Computed properties of LiC2Se2 (C2/m)

LiC2Se2 was derived from LiC2O2 (C2/m) by replacing O by Se.

How was it computed?
PBEsol: plane-wave DFT (VASP), gave the structure
G0W0@r2SCAN: many-body GW (VASP), at the PBEsol geometry

Computing times, on virtual CPUs of a shared Intel Xeon server
Method | k-points | One run
PBEsol (VASP) | 4×4×6 | 2.5 min on 1 CPU
r2SCAN (VASP) | 4×4×6 | 3.4 min on 2 CPUs
HSE06 (VASP) | 3×3×4 | 3.2 min on 16 CPUs
r2SCAN0 (VASP) | 3×3×4 | 7.6 min on 16 CPUs
G0W0@r2SCAN (VASP) | 3×3×4 | 29 min on 16 CPUs
evGW0@r2SCAN (VASP) | 2×2×3 | 19 min on 16 CPUs
One run is the wall time to compute the 10-atom cell from scratch, at fixed geometry with those k-points, plus any analysis of its bands, orbitals and charges, which differs between methods. Semilocal runs correct the energies, forces and stresses of HSE06 (VASP) and r2SCAN0 (VASP) for a coarse k-mesh, and a single run's time leaves them out.

The cell's proportions changed by 52% as it relaxed. The G0W0@r2SCAN k-mesh misses a band edge, which was reached by a step of 0.26 eV along the PBEsol bands. The formation energy's elemental references include diamond-cubic C.

Where are the atoms?
The crystal is monoclinic (C2/m). Its primitive cell in POSCAR format:
LiC2Se2
1.0
3.6529 -5.559 -0.0385
3.6529 5.559 -0.0385
-0.7792 0 5.0127
Li C Se
2 4 4
Direct
0.811 0.189 0
0.189 0.811 0
0.5924 0.4076 0.5
0.4076 0.5924 0.5
0.4051 0.4051 0.3268
0.5949 0.5949 0.6732
0.7548 0.2452 0.5
0.2452 0.7548 0.5
0.2309 0.2309 0.0283
0.7691 0.7691 0.9717

What does the calculation predict?
Method | Band gap (eV) | Formation energy (eV/atom) | Volume per atom (Å³) | Bulk modulus (GPa)
PBEsol | 0.13 | 0.142 | 20.32 | 17
G0W0@r2SCAN | 1.15 | n/a | n/a | n/a

The self-consistent evGW0@r2SCAN in the program VASP gives a band gap of 1.32 eV. r2SCAN0 typically makes a semiconductor's gap 0.7 eV too wide. The hybrid r2SCAN0 in the program VASP disagrees on the band gap, giving 1.85 eV. LDA in the program GPAW disagrees on the volume per atom, giving 18.79 Å³. Local-orbital BLYP+D3 in the program SIESTA has no result, as it relaxes the crystal to another structure. The machine-learned potential MACE-MPA-0 has no result, as it relaxes the crystal to another structure.

What is known of its stability?
At 0 K, PBEsol finds no imaginary vibration at the zone centre. In PBEsol it is unstable against its elements.